Relaxed structures: Ga2Se2Te

In Ga2Se2Te, one Ga atom in 12 was replaced by Sc or Zr. All runs used one cell of 30 atoms, in which the atoms and the lattice relaxed.

Sc substituting for Ga in Ga2Se2Te (I41md), 1 in 12, relaxed in r2SCAN (VASP):
30
Lattice="-7.3528 0 0 0 -7.3924 -0.051 3.6764 3.8092 16.3655" pbc="T T T"
Te -3.676 -3.606 1.099
Se 0 -5.577 2.34
Se 0 -1.924 2.388
Ga -5.71 -3.757 2.665
Ga -1.643 -3.757 2.665
Te -3.676 0.133 3.749
Se -5.574 -3.796 5.095
Se -1.779 -3.796 5.095
Ga -3.676 -5.347 5.376
Sc -3.676 -2.051 5.433
Te 0 0.026 6.64
Se -3.676 -5.498 7.812
Se -3.676 -1.744 8.004
Ga -5.326 0.085 8.224
Ga -2.027 0.085 8.224
Te 0 -3.552 9.313
Se -1.816 0.136 10.638
Se 1.816 0.136 10.638
Ga 0 -1.531 10.912
Ga 0 1.794 10.928
Te -3.676 -3.57 12.002
Se 0 -1.761 13.325
Se 0 1.987 13.347
Ga -1.655 -3.586 13.592
Ga 1.655 -3.586 13.592
Te -3.676 0.114 14.735
Se -1.859 -3.598 16.008
Se 1.859 -3.598 16.008
Ga -3.676 -1.938 16.289
Ga -3.676 2.13 16.337

Sc substituting for Ga in Ga2Se2Te (I41md), 1 in 12, relaxed in PBEsol (GPAW):
30
Lattice="-7.2905 0 0 0 -7.311 -0.0243 3.6453 3.7096 16.152" pbc="T T T"
Ga 0 -1.651 -0.007
Te -3.645 -3.498 1.091
Se 0 -5.535 2.373
Se 0 -1.847 2.421
Ga -5.661 -3.695 2.672
Ga -1.63 -3.695 2.672
Te -3.645 0.142 3.628
Se -5.557 -3.742 5.112
Se -1.733 -3.742 5.112
Ga -3.645 -5.297 5.334
Sc -3.645 -2.027 5.328
Te 0 -0.026 6.488
Se -3.645 -5.463 7.771
Se -3.645 -1.836 7.891
Ga -5.283 0.014 8.095
Ga -2.008 0.014 8.095
Te 0 -3.569 9.146
Se -1.836 0.073 10.519
Se 1.836 0.073 10.519
Ga 0 -1.575 10.773
Ga 0 1.721 10.763
Te -3.645 -3.582 11.818
Se 0 -1.764 13.196
Se 0 1.871 13.193
Ga -1.645 -3.605 13.432
Ga 1.645 -3.605 13.432
Te -3.645 0.067 14.515
Se -1.809 -3.605 15.86
Se 1.809 -3.605 15.86
Ga -3.645 -1.958 16.1

Zr substituting for Ga in Ga2Se2Te (I41md), 1 in 12, spin-polarized, relaxed in r2SCAN (VASP):
30
Lattice="-7.3476 0 0 0 -7.4189 -0.0868 3.6738 3.9021 16.4986" pbc="T T T"
Te -3.674 -3.667 1.031
Se 0 -5.616 2.307
Se 0 -1.955 2.359
Ga -5.701 -3.789 2.61
Ga -1.647 -3.789 2.61
Te -3.674 0.104 3.787
Se -5.569 -3.814 5.062
Se -1.778 -3.814 5.062
Ga -3.674 -5.388 5.386
Zr -3.674 -2.081 5.497
Te 0 0.057 6.719
Se -3.674 -5.474 7.82
Se -3.674 -1.677 8.068
Ga -5.331 0.145 8.32
Ga -2.016 0.145 8.32
Te 0 -3.454 9.41
Se -1.814 0.237 10.74
Se 1.814 0.237 10.74
Ga 0 -1.432 11.017
Ga 0 1.899 11.036
Te -3.674 -3.491 12.088
Se 0 -1.684 13.428
Se 0 2.083 13.457
Ga -1.652 -3.515 13.677
Ga 1.652 -3.515 13.677
Te -3.674 0.179 14.844
Se -1.859 -3.546 16.094
Se 1.859 -3.546 16.094
Ga -3.674 -1.885 16.389
Ga -3.674 2.203 16.441

Zr substituting for Ga in Ga2Se2Te (I41md), 1 in 12, spin-polarized, relaxed in PBEsol (GPAW):
30
Lattice="-7.2711 0 0 0 -7.3331 -0.071 3.6356 3.8234 16.3559" pbc="T T T"
Te -3.636 -3.612 0.981
Se 0 -5.572 2.331
Se 0 -1.874 2.381
Ga -5.634 -3.723 2.596
Ga -1.637 -3.723 2.596
Te -3.636 0.063 3.718
Se -5.536 -3.752 5.065
Se -1.735 -3.752 5.065
Ga -3.636 -5.344 5.349
Zr -3.636 -2.063 5.467
Te 0 -0.017 6.602
Se -3.636 -5.419 7.788
Se -3.636 -1.756 8.021
Ga -5.284 0.097 8.239
Ga -1.988 0.097 8.239
Te 0 -3.432 9.292
Se -1.833 0.208 10.671
Se 1.833 0.208 10.671
Ga 0 -1.442 10.931
Ga 0 1.858 10.929
Te -3.636 -3.473 11.951
Se 0 -1.655 13.35
Se 0 1.99 13.36
Ga -1.638 -3.504 13.568
Ga 1.638 -3.504 13.568
Te -3.636 0.158 14.685
Se -1.802 -3.526 15.997
Se 1.802 -3.526 15.997
Ga -3.636 -1.879 16.258
Ga -3.636 2.156 16.309
